Relaxed structures: Ti3Fe2Ga

Films of Ti3Fe2Ga were cut with (110) or (101) faces. Each has the bulk's composition, and bare surfaces. Indices refer to the conventional cell of the ordered crystal (P4/mmm). The in-plane lattice was held at the bulk's, and all atoms relaxed.

Ti3Fe2Ga (P4/mmm), relaxed in PBEsol (GPAW):
{"group": "P4/mmm", "cell": {"a": 2.921, "c": 9.443}, "sites": [["Fe", "2h", 0.5, 0.5, 0.1554], ["Ga", "1d", 0.5, 0.5, 0.5], ["Ti", "1a", 0, 0, 0], ["Ti", "2g", 0, 0, 0.3092]]}

The (110) surface of Ti3Fe2Ga (P4/mmm), 8.2 Å film, relaxed in PBEsol (GPAW):
24
Lattice="9.4455 0 0 0 4.1309 0 0 0 19.174" pbc="T T F"
Ga 4.723 0 6.296
Ti 0 2.065 6.432
Ti 2.831 2.065 6.399
Ti 6.614 2.065 6.399
Fe 1.51 0 6.676
Fe 7.935 0 6.676
Ti 0 0 8.546
Ti 2.941 0 8.5
Ti 6.504 0 8.5
Fe 1.508 2.065 8.542
Ga 4.723 2.065 8.471
Fe 7.937 2.065 8.542
Fe 1.508 0 10.632
Fe 7.937 0 10.632
Ti 0 2.065 10.628
Ga 4.723 0 10.703
Ti 2.941 2.065 10.674
Ti 6.504 2.065 10.674
Fe 1.51 2.065 12.498
Fe 7.935 2.065 12.498
Ti 0 0 12.743
Ti 2.831 0 12.775
Ti 6.614 0 12.775
Ga 4.723 2.065 12.878

The (101) surface of Ti3Fe2Ga (P4/mmm), 8.3 Å film, relaxed in r2SCAN (VASP):
18
Lattice="9.9387 0 0 0 2.9358 0 0 0 20.4822" pbc="T T F"
Ti 6.278 0 6.757
Fe 1.096 1.468 6.801
Ga 4.003 1.468 6.966
Ti 9.227 0 7.39
Ti 2.061 0 8.264
Fe 7.275 1.468 8.387
Ti 5.352 0 9.281
Fe 0.165 1.468 9.333
Ti 8.212 0 10.241
Ga 3.243 1.468 10.241
Fe 6.321 1.468 11.149
Ti 1.134 0 11.201
Fe 9.15 1.468 12.095
Ti 4.425 0 12.218
Ti 7.198 0 13.092
Ga 2.483 1.468 13.516
Ti 0.208 0 13.725
Fe 5.39 1.468 13.682

The (101) surface of Ti3Fe2Ga (P4/mmm), 8.3 Å film, relaxed in PBEsol (GPAW):
18
Lattice="9.8868 0 0 0 2.921 0 0 0 20.4822" pbc="T T F"
Ti 6.262 0 6.778
Fe 1.105 1.46 6.829
Ga 3.981 1.46 6.976
Ti 9.179 0 7.412
Ti 2.051 0 8.287
Fe 7.245 1.46 8.389
Ti 5.329 0 9.285
Fe 0.158 1.46 9.339
Ti 8.169 0 10.241
Ga 3.226 1.46 10.241
Fe 6.294 1.46 11.143
Ti 1.123 0 11.198
Fe 9.094 1.46 12.093
Ti 4.401 0 12.195
Ti 7.16 0 13.071
Ga 2.472 1.46 13.506
Ti 0.19 0 13.705
Fe 5.347 1.46 13.654
